Relaxed structures: MgPt2Si2

One point defect at a time was put into MgPt2Si2: Pt-on-Mg antisite; Pt vacancy; C interstitial. The perfect cell has 30 atoms. Its lattice was held, and the atoms relaxed.

A neutral Pt-on-Mg antisite in MgPt2Si2 (C2/m), 30-atom cell, relaxed in r2SCAN:
30
Lattice="2.0004 6.8501 -4.3756 7.489 0 -4.3565 -3.4882 -6.8501 -4.3947" pbc="T T T"
Pt 5.047 -1.463 -10.988
Pt 5.048 1.451 -10.968
Si 4.016 -3.398 -9.959
Si 1.17 0.008 -9.884
Mg 3.997 -0.028 -8.813
Mg 1.325 -3.424 -8.717
Mg 6.767 3.474 -8.726
Si 4.081 -3.433 -7.559
Si 6.811 0.007 -7.55
Si 1.238 -0.014 -7.517
Si 4.06 3.466 -7.527
Pt 5.767 -2.019 -6.587
Pt 3.009 -1.443 -6.588
Pt 3.007 1.436 -6.599
Pt 5.764 2.038 -6.586
Pt 0.284 -4.878 -6.532
Pt 0.29 -2.027 -6.541
Pt 0.287 1.989 -6.53
Pt 5.766 4.889 -6.5
Si 4.687 0.007 -5.678
Si 2.02 -3.455 -5.564
Si -0.75 -0.019 -5.629
Si 2.006 3.421 -5.577
Pt 6.742 0.004 -4.631
Mg -0.715 -3.471 -4.369
Mg 2.11 0.007 -4.311
Si 2.077 3.384 -3.161
Si 4.802 0.002 -3.135
Pt 1.013 -1.428 -2.152
Pt 1.013 1.433 -2.164

A neutral Pt-on-Mg antisite in MgPt2Si2 (C2/m), 30-atom cell, relaxed in PBEsol:
30
Lattice="2.0112 6.8355 -4.3768 7.4787 0 -4.3808 -3.4564 -6.8355 -4.3728" pbc="T T T"
Pt 5.075 -1.459 -11.003
Pt 5.077 1.444 -10.986
Si 4.052 -3.389 -9.956
Si 1.22 0.007 -9.877
Mg 4.019 -0.023 -8.816
Mg 1.349 -3.417 -8.711
Mg 6.787 3.468 -8.731
Si 4.09 -3.423 -7.564
Si 6.8 0.008 -7.563
Si 1.247 -0.014 -7.517
Si 4.068 3.458 -7.536
Pt 5.77 -2.009 -6.59
Pt 3.022 -1.44 -6.594
Pt 3.02 1.436 -6.606
Pt 5.767 2.029 -6.59
Pt 0.312 -4.872 -6.524
Pt 0.316 -2.022 -6.525
Pt 0.313 1.984 -6.513
Pt 5.772 4.88 -6.515
Si 4.695 0.008 -5.672
Si 2.052 -3.45 -5.566
Si -0.72 -0.02 -5.608
Si 2.031 3.415 -5.568
Pt 6.777 0.003 -4.653
Mg -0.686 -3.467 -4.351
Mg 2.087 0.008 -4.332
Si 4.792 0 -3.167
Si 2.074 3.375 -3.164
Pt 1.016 1.431 -2.157
Pt 1.016 -1.425 -2.149

A neutral Pt vacancy in MgPt2Si2 (C2/m), 30-atom cell, relaxed in r2SCAN:
29
Lattice="2.0004 6.8501 -4.3756 7.489 0 -4.3565 -3.4882 -6.8501 -4.3947" pbc="T T T"
Pt 5.07 -1.455 -10.89
Pt 4.988 1.404 -10.912
Si 3.961 -3.445 -9.968
Si 1.264 0.008 -10.04
Mg 3.992 -0.012 -8.758
Mg 6.718 3.319 -8.755
Mg -1.407 -0.032 -8.705
Mg 1.292 -3 -8.541
Si 4.053 -3.475 -7.558
Si 1.364 -0.012 -7.637
Si 6.74 -0.033 -7.467
Si 4 3.391 -7.535
Pt 0.255 -4.756 -6.59
Pt 2.937 -1.475 -6.627
Pt 3.016 1.387 -6.555
Pt 0.265 1.891 -6.582
Pt 5.745 4.827 -6.586
Pt 5.747 -2.071 -6.542
Pt 5.733 1.974 -6.512
Si 1.937 -3.41 -5.609
Si 4.713 -0.058 -5.565
Si 1.987 3.368 -5.573
Si -0.834 -0.012 -5.515
Mg -0.777 -2.996 -4.63
Mg 1.955 -0.122 -4.414
Si 4.781 -0.008 -3.16
Si 2.041 3.433 -3.139
Pt 0.996 -1.461 -2.161
Pt 0.997 1.398 -2.21

A neutral Pt vacancy in MgPt2Si2 (C2/m), 30-atom cell, relaxed in PBEsol:
29
Lattice="2.0112 6.8355 -4.3768 7.4787 0 -4.3808 -3.4564 -6.8355 -4.3728" pbc="T T T"
Pt 5.087 -1.447 -10.904
Pt 5.02 1.406 -10.912
Si 3.999 -3.431 -9.963
Si 1.298 0.01 -10.003
Mg 4.017 -0.019 -8.758
Mg 6.74 3.322 -8.763
Mg -1.41 -0.018 -8.717
Mg 1.312 -3.056 -8.569
Si 4.054 -3.457 -7.558
Si 1.352 -0.033 -7.596
Si 6.746 -0.024 -7.51
Si 4.01 3.387 -7.548
Pt 0.282 -4.759 -6.576
Pt 5.756 -2.049 -6.553
Pt 2.962 -1.465 -6.616
Pt 3.028 1.388 -6.563
Pt 0.295 1.909 -6.58
Pt 5.747 4.826 -6.595
Pt 5.739 1.974 -6.527
Si 1.957 -3.395 -5.613
Si 4.73 -0.048 -5.576
Si 2.016 3.368 -5.57
Si -0.768 -0.033 -5.542
Mg -0.748 -3.074 -4.569
Mg 1.994 -0.097 -4.395
Si 4.763 -0.002 -3.169
Si 2.048 3.439 -3.14
Pt 1.002 -1.453 -2.168
Pt 1.002 1.405 -2.212

A neutral C interstitial in MgPt2Si2 (C2/m), 30-atom cell, relaxed in r2SCAN:
31
Lattice="2.0004 6.8501 -4.3756 7.489 0 -4.3565 -3.4882 -6.8501 -4.3947" pbc="T T T"
Pt 4.956 -1.373 -10.966
Pt 4.97 1.455 -10.945
Si 3.987 -3.382 -9.998
Mg 3.567 0.026 -8.838
Mg 1.315 -3.103 -8.722
C 1.053 0.661 -8.707
Mg 6.677 3.588 -8.727
Si 4.033 -3.447 -7.568
Si 6.649 0.03 -7.518
Si 3.976 3.394 -7.525
Si 1.239 0.003 -7.083
Pt 0.261 -4.774 -6.846
Pt 5.727 -2.008 -6.61
Pt 5.693 4.909 -6.6
Pt 3.018 -1.471 -6.538
Pt 5.724 2.056 -6.514
Pt 0.21 -2.008 -6.38
Pt 3.011 1.454 -6.357
Pt 0.194 2.056 -6.294
Si 4.779 -0.012 -5.621
Si 1.975 3.517 -5.566
Si 1.933 -3.477 -5.524
Si -0.918 0.017 -5.494
Mg -3.245 -6.622 -4.395
Mg -0.765 -3.908 -4.367
Mg 2.045 -0.177 -4.371
Si 4.836 0.038 -3.272
Si 2.009 3.571 -3.217
Pt 0.928 1.52 -2.489
Pt 0.927 -1.398 -2.274
Si 2.644 0.104 -1.607

A neutral C interstitial in MgPt2Si2 (C2/m), 30-atom cell, relaxed in PBEsol:
31
Lattice="2.0112 6.8355 -4.3768 7.4787 0 -4.3808 -3.4564 -6.8355 -4.3728" pbc="T T T"
Pt 4.995 -1.378 -10.989
Pt 4.999 1.451 -10.932
Si 4.035 -3.377 -9.992
Mg 4.092 -6.629 -8.823
Mg 3.796 -0.054 -8.801
Mg 1.361 -3.126 -8.694
C 0.811 0.708 -8.673
Mg 6.729 3.577 -8.715
Si 4.052 -3.447 -7.559
Si 6.657 0.037 -7.553
Si 4.007 3.395 -7.533
Si 1.248 -0.016 -7.122
Pt 0.286 -4.771 -6.792
Pt 5.739 -1.989 -6.613
Pt 3.032 -1.467 -6.561
Pt 5.705 4.905 -6.571
Pt 5.739 2.046 -6.513
Pt 3.027 1.443 -6.426
Pt 0.244 -2.011 -6.348
Pt 0.237 2.055 -6.291
Si -0.813 -6.721 -5.926
Si 4.778 -0.007 -5.61
Si 2.028 3.507 -5.591
Si 1.978 -3.466 -5.516
Si -0.858 0.017 -5.497
Mg -0.754 -3.875 -4.354
Mg 2.062 -0.13 -4.389
Si 4.799 0.037 -3.258
Si 2.037 3.564 -3.239
Pt 0.944 1.533 -2.52
Pt 0.948 -1.39 -2.31
